Relaxed structures: HfTa2Pt2S10

Hydrostatic pressure was applied to HfTa2Pt2S10. The atoms and the lattice relaxed at each pressure.

HfTa2Pt2S10 (C2/m), relaxed in LDA (GPAW):
{"group": "C2/m", "cell": {"a": 12.658, "b": 3.428, "c": 13.004, "beta": 94.78}, "sites": [["Hf", "2c", 0, 0, 0.5], ["Pt", "4i", 0.1965, 0, 0.0999], ["S", "4i", 0.0348, 0, 0.1818], ["S", "4i", 0.0803, 0.5, 0.6262], ["S", "4i", 0.1446, 0.5, 0.9831], ["S", "4i", 0.1763, 0, 0.4218], ["S", "4i", 0.2443, 0, 0.784], ["Ta", "4i", 0.0913, 0.5, 0.3122]]}

HfTa2Pt2S10 (C2/m), at 1.5 GPa, relaxed in r2SCAN+D3(BJ) (VASP):
{"group": "C2/m", "cell": {"a": 12.756, "b": 3.464, "c": 13.141, "beta": 94.26}, "sites": [["Hf", "2c", 0, 0, 0.5], ["Pt", "4i", 0.1973, 0, 0.0993], ["S", "4i", 0.0339, 0, 0.1804], ["S", "4i", 0.077, 0.5, 0.625], ["S", "4i", 0.1439, 0.5, 0.9842], ["S", "4i", 0.1738, 0, 0.4188], ["S", "4i", 0.242, 0, 0.7864], ["Ta", "4i", 0.0929, 0.5, 0.3077]]}

HfTa2Pt2S10 (C2/m), at 1.5 GPa, relaxed in rev-vdW-DF2 (VASP):
{"group": "C2/m", "cell": {"a": 12.701, "b": 3.465, "c": 13.129, "beta": 94.68}, "sites": [["Hf", "2c", 0, 0, 0.5], ["Pt", "4i", 0.1966, 0, 0.0998], ["S", "4i", 0.0316, 0, 0.1803], ["S", "4i", 0.0802, 0.5, 0.6256], ["S", "4i", 0.1425, 0.5, 0.9829], ["S", "4i", 0.1758, 0, 0.4203], ["S", "4i", 0.2417, 0, 0.7842], ["Ta", "4i", 0.0917, 0.5, 0.3092]]}

HfTa2Pt2S10 (C2/m), at 3 GPa, relaxed in r2SCAN+D3(BJ) (VASP):
{"group": "C2/m", "cell": {"a": 12.553, "b": 3.451, "c": 13.051, "beta": 94.94}, "sites": [["Hf", "2c", 0, 0, 0.5], ["Pt", "4i", 0.197, 0, 0.0993], ["S", "4i", 0.031, 0, 0.1788], ["S", "4i", 0.0796, 0.5, 0.6258], ["S", "4i", 0.1419, 0.5, 0.9832], ["S", "4i", 0.1753, 0, 0.4192], ["S", "4i", 0.2403, 0, 0.7853], ["Ta", "4i", 0.0922, 0.5, 0.3072]]}

HfTa2Pt2S10 (C2/m), at 3 GPa, relaxed in rev-vdW-DF2 (VASP):
{"group": "C2/m", "cell": {"a": 12.501, "b": 3.45, "c": 13.04, "beta": 95.3}, "sites": [["Hf", "2c", 0, 0, 0.5], ["Pt", "4i", 0.1964, 0, 0.0999], ["S", "4i", 0.0284, 0, 0.1787], ["S", "4i", 0.0827, 0.5, 0.6265], ["S", "4i", 0.1404, 0.5, 0.982], ["S", "4i", 0.1773, 0, 0.4207], ["S", "4i", 0.2397, 0, 0.783], ["Ta", "4i", 0.0911, 0.5, 0.3084]]}

HfTa2Pt2S10 (C2/m), at 4.5 GPa, relaxed in r2SCAN+D3(BJ) (VASP):
{"group": "C2/m", "cell": {"a": 12.394, "b": 3.437, "c": 12.973, "beta": 95.43}, "sites": [["Hf", "2c", 0, 0, 0.5], ["Pt", "4i", 0.1968, 0, 0.0994], ["S", "4i", 0.0286, 0, 0.1776], ["S", "4i", 0.0816, 0.5, 0.6265], ["S", "4i", 0.1403, 0.5, 0.9824], ["S", "4i", 0.1765, 0, 0.4197], ["S", "4i", 0.2388, 0, 0.7843], ["Ta", "4i", 0.0917, 0.5, 0.3067]]}

HfTa2Pt2S10 (C2/m), at 4.5 GPa, relaxed in rev-vdW-DF2 (VASP):
{"group": "C2/m", "cell": {"a": 12.345, "b": 3.436, "c": 12.961, "beta": 95.75}, "sites": [["Hf", "2c", 0, 0, 0.5], ["Pt", "4i", 0.1962, 0, 0.1], ["S", "4i", 0.0259, 0, 0.1774], ["S", "4i", 0.0847, 0.5, 0.6272], ["S", "4i", 0.1388, 0.5, 0.9812], ["S", "4i", 0.1784, 0, 0.421], ["S", "4i", 0.2382, 0, 0.7821], ["Ta", "4i", 0.0905, 0.5, 0.3078]]}

HfTa2Pt2S10 (C2/m), at 4.5 GPa, relaxed in LDA (GPAW):
{"group": "C2/m", "cell": {"a": 12.076, "b": 3.386, "c": 12.765, "beta": 96.62}, "sites": [["Hf", "2c", 0, 0, 0.5], ["Pt", "4i", 0.1953, 0, 0.0998], ["S", "4i", 0.0247, 0, 0.1768], ["S", "4i", 0.0885, 0.5, 0.6286], ["S", "4i", 0.1382, 0.5, 0.9798], ["S", "4i", 0.1803, 0, 0.4225], ["S", "4i", 0.2392, 0, 0.7809], ["Ta", "4i", 0.0887, 0.5, 0.3098]]}
